Relaxed structures: Mo4Se3Te5

In Mo4Se3Te5, every Mo atom was replaced by Zr, W or Re. Each began in the structure of Mo4Se3Te5, and the atoms and the lattice relaxed within its symmetry.

Zr4Se3Te5 (Pm), held on the lattice of Mo4Se3Te5, relaxed in rev-vdW-DF2 (VASP):
{"group": "Pm", "cell": {"a": 5.967, "b": 3.447, "c": 13.7, "beta": 90.04}, "sites": [["Se", "1a", 0.6686, 0, 0.1119], ["Se", "1b", 0.1715, 0.5, 0.1127], ["Se", "1b", 0.8297, 0.5, 0.6189], ["Te", "1a", 0.3278, 0, 0.6003], ["Te", "1a", 0.3331, 0, 0.9019], ["Te", "1a", 0.672, 0, 0.3936], ["Te", "1b", 0.1649, 0.5, 0.3917], ["Te", "1b", 0.8299, 0.5, 0.902], ["Zr", "1a", 0.3385, 0, 0.2386], ["Zr", "1a", 0.667, 0, 0.7441], ["Zr", "1b", 0.1598, 0.5, 0.749], ["Zr", "1b", 0.8372, 0.5, 0.2353]]}
